Relaxed structures: Rb2GeS3

The amount of N in Rb2GeS3 was varied, by putting it in place of one S atom (6-fold site) in cells of 36 and 12 atoms. In each cell the atoms and the lattice relaxed.

Rb2GeS3 (C2/m), relaxed in PBE (VASP):
{"group": "C2/m", "cell": {"a": 13.786, "b": 7.017, "c": 9.906, "beta": 125.65}, "sites": [["Ge", "4i", 0.1191, 0.5, 0.1822], ["Rb", "4i", 0.0837, 0, 0.3675], ["Rb", "4i", 0.1881, 0.5, 0.8147], ["S", "4g", 0, 0.2581, 0], ["S", "4i", 0.1146, 0.5, 0.3985], ["S", "4i", 0.2069, 0, 0.7767]]}

N substituting for S (6-fold site) in Rb2GeS3 (C2/m), 5.56% N, spin-polarized, relaxed in PBE (VASP):
36
Lattice="0 9.8608 0.0429 0 1.9085 11.0989 10.4826 3.9762 -5.528" pbc="T T T"
Rb 7.08 10.473 -3.356
S 7.041 3.845 -2.233
Ge 3.494 8.994 -1.254
S 3.498 6.816 -1.193
Rb 7.017 6.927 -0.881
S 8.797 10.037 -0.124
S 1.777 9.838 0.057
S 5.178 9.854 0.09
Rb 0 3.032 0.898
Rb 6.976 12.827 1.013
S 3.467 3.028 1.267
Ge 3.462 10.711 1.388
Rb 3.402 6.496 2.172
S 6.953 6.012 2.33
N 0 5.778 2.365
S 3.442 9.73 3.338
Rb 0 9.098 3.515
Rb 6.957 9.214 3.452
Ge 0 5.122 4.058
S 0 2.94 4.239
Ge 6.989 5.018 4.274
S 6.985 12.7 4.378
Rb 3.465 2.95 4.647
S 1.686 6.061 5.404
S 5.305 5.877 5.618
S 8.706 5.862 5.585
Rb 3.507 8.851 6.541
Ge 0 6.796 6.809
S 7.016 8.913 6.838
Ge 7.021 6.734 6.916
S 0 8.974 6.912
Rb 0 2.492 7.648
S 3.53 11.897 7.901
S 0 5.709 8.711
Rb 3.526 5.238 8.98
Rb 0 8.694 10.387

N substituting for S (6-fold site) in Rb2GeS3 (C2/m), 16.7% N, spin-polarized, relaxed in PBE (VASP):
12
Lattice="-6.9498 0 0 3.4749 -3.8817 5.3843 3.4749 5.8608 5.5101" pbc="T T T"
Ge -3.475 0.916 1.261
S -3.475 -0.155 3.162
Rb 0 -0.758 3.287
S 0 2.88 4.275
Rb -3.475 2.857 4.796
S -1.693 -3.738 5.278
S 1.693 -3.738 5.278
Rb 3.475 -0.852 6.354
S 0 -0.787 6.692
Rb 0 2.471 7.621
N 3.475 1.862 7.778
Ge 3.475 1.175 9.458
